Relaxed structures: LiNiPO4

In LiNiPO4, one P atom in 6 was replaced by Ge or Sb. All runs used one cell of 42 atoms, in which the atoms and the lattice relaxed.

LiNiPO4 (Cmcm), spin-polarized, relaxed in r2SCAN (VASP):
{"group": "Cmcm", "cell": {"a": 5.36, "b": 8.11, "c": 6.101}, "sites": [["Li", "4c", 0, 0.3277, 0.25], ["Ni", "4a", 0, 0, 0], ["O", "8f", 0, 0.246, 0.5444], ["O", "8g", 0.2312, 0.4693, 0.75], ["P", "4c", 0, 0.3508, 0.75]]}

LiNiPO4 (Cmcm), spin-polarized, relaxed in PBEsol (VASP):
{"group": "Cmcm", "cell": {"a": 5.337, "b": 8.119, "c": 6.095}, "sites": [["Li", "4c", 0, 0.328, 0.25], ["Ni", "4a", 0, 0, 0], ["O", "8f", 0, 0.2443, 0.5426], ["O", "8g", 0.2334, 0.4697, 0.75], ["P", "4c", 0, 0.3495, 0.75]]}

Ge substituting for P in LiNiPO4 (Cmcm), 1 in 6, spin-polarized, relaxed in r2SCAN (VASP):
{"group": "C2", "cell": {"a": 13.353, "b": 8.155, "c": 8.147, "beta": 114.82}, "sites": [["Ge", "2a", 0, 0.2628, 0], ["Li", "2a", 0, 0.5885, 0], ["Li", "2b", 0, 0.7447, 0.5], ["Li", "4c", 0.1668, 0.2494, 0.8265], ["Li", "4c", 0.1677, 0.0877, 0.3367], ["Ni", "4c", 0.0844, 0.4184, 0.4167], ["Ni", "4c", 0.0854, 0.9138, 0.9147], ["Ni", "4c", 0.2489, 0.4177, 0.2517], ["O", "4c", 0.0676, 0.1708, 0.4304], ["O", "4c", 0.0776, 0.9452, 0.6509], ["O", "4c", 0.0783, 0.1453, 0.9212], ["O", "4c", 0.085, 0.3995, 0.1713], ["O", "4c", 0.0882, 0.8824, 0.1767], ["O", "4c", 0.0892, 0.4515, 0.6776], ["O", "4c", 0.0988, 0.6645, 0.4047], ["O", "4c", 0.0991, 0.672, 0.9021], ["O", "4c", 0.2363, 0.6636, 0.2677], ["O", "4c", 0.2368, 0.6708, 0.7666], ["O", "4c", 0.2407, 0.4447, 0.9851], ["O", "4c", 0.242, 0.8883, 0.4835], ["P", "2b", 0, 0.0647, 0.5], ["P", "4c", 0.1661, 0.7677, 0.3329], ["P", "4c", 0.1672, 0.5663, 0.8334]]}

Ge substituting for P in LiNiPO4 (Cmcm), 1 in 6, spin-polarized, relaxed in PBEsol (VASP):
{"group": "C2", "cell": {"a": 13.34, "b": 8.14, "c": 8.129, "beta": 115.0}, "sites": [["Ge", "2a", 0, 0.2591, 0], ["Li", "2a", 0, 0.5881, 0], ["Li", "2b", 0, 0.745, 0.5], ["Li", "4c", 0.1664, 0.2471, 0.8258], ["Li", "4c", 0.1674, 0.089, 0.3359], ["Ni", "4c", 0.0838, 0.4185, 0.4156], ["Ni", "4c", 0.0854, 0.9135, 0.9149], ["Ni", "4c", 0.2484, 0.4177, 0.2506], ["O", "4c", 0.0693, 0.1733, 0.4321], ["O", "4c", 0.0782, 0.9452, 0.6527], ["O", "4c", 0.079, 0.1441, 0.9208], ["O", "4c", 0.0855, 0.3999, 0.1723], ["O", "4c", 0.0872, 0.8834, 0.1748], ["O", "4c", 0.0883, 0.4507, 0.6759], ["O", "4c", 0.0976, 0.6627, 0.4044], ["O", "4c", 0.0985, 0.6733, 0.903], ["O", "4c", 0.2361, 0.6731, 0.7639], ["O", "4c", 0.2361, 0.6614, 0.2665], ["O", "4c", 0.2416, 0.4444, 0.9864], ["O", "4c", 0.2425, 0.8887, 0.4848], ["P", "2b", 0, 0.0668, 0.5], ["P", "4c", 0.1657, 0.7666, 0.3326], ["P", "4c", 0.1671, 0.5677, 0.8329]]}

Sb substituting for P in LiNiPO4 (Cmcm), 1 in 6, spin-polarized, relaxed in r2SCAN (VASP):
{"group": "C2", "cell": {"a": 13.386, "b": 8.248, "c": 8.195, "beta": 114.45}, "sites": [["Li", "2a", 0, 0.6039, 0], ["Li", "2b", 0, 0.7504, 0.5], ["Li", "4c", 0.1705, 0.2509, 0.8214], ["Li", "4c", 0.1791, 0.0883, 0.3607], ["Ni", "4c", 0.0851, 0.4208, 0.4228], ["Ni", "4c", 0.0867, 0.9064, 0.9132], ["Ni", "4c", 0.2471, 0.919, 0.7446], ["O", "4c", 0.0681, 0.1715, 0.4315], ["O", "4c", 0.077, 0.9463, 0.6482], ["O", "4c", 0.0845, 0.1404, 0.9145], ["O", "4c", 0.0876, 0.879, 0.1769], ["O", "4c", 0.0879, 0.4108, 0.1775], ["O", "4c", 0.0902, 0.4504, 0.6786], ["O", "4c", 0.0982, 0.6658, 0.407], ["O", "4c", 0.1005, 0.6681, 0.902], ["O", "4c", 0.2356, 0.6627, 0.2715], ["O", "4c", 0.2372, 0.669, 0.7653], ["O", "4c", 0.2396, 0.4423, 0.9827], ["O", "4c", 0.2411, 0.8859, 0.4834], ["P", "2b", 0, 0.0661, 0.5], ["P", "4c", 0.1645, 0.7676, 0.3331], ["P", "4c", 0.1684, 0.5644, 0.8329], ["Sb", "2a", 0, 0.2607, 0]]}

Sb substituting for P in LiNiPO4 (Cmcm), 1 in 6, spin-polarized, relaxed in PBEsol (VASP):
{"group": "C2", "cell": {"a": 13.371, "b": 8.255, "c": 8.178, "beta": 114.64}, "sites": [["Li", "2a", 0, 0.6035, 0], ["Li", "2b", 0, 0.7494, 0.5], ["Li", "4c", 0.1701, 0.2507, 0.821], ["Li", "4c", 0.1822, 0.0921, 0.3676], ["Ni", "4c", 0.0847, 0.4208, 0.4219], ["Ni", "4c", 0.0868, 0.906, 0.9131], ["Ni", "4c", 0.2477, 0.9189, 0.7453], ["O", "4c", 0.0685, 0.1734, 0.4309], ["O", "4c", 0.0779, 0.9456, 0.6492], ["O", "4c", 0.0852, 0.1374, 0.9136], ["O", "4c", 0.0863, 0.8787, 0.1744], ["O", "4c", 0.0886, 0.412, 0.179], ["O", "4c", 0.0896, 0.4502, 0.6769], ["O", "4c", 0.0978, 0.6642, 0.4077], ["O", "4c", 0.1002, 0.6692, 0.9028], ["O", "4c", 0.2363, 0.6611, 0.2717], ["O", "4c", 0.2379, 0.6706, 0.765], ["O", "4c", 0.2401, 0.4414, 0.9841], ["O", "4c", 0.2417, 0.8861, 0.4847], ["P", "2b", 0, 0.0671, 0.5], ["P", "4c", 0.1641, 0.7668, 0.3324], ["P", "4c", 0.1686, 0.5654, 0.8329], ["Sb", "2a", 0, 0.2585, 0]]}
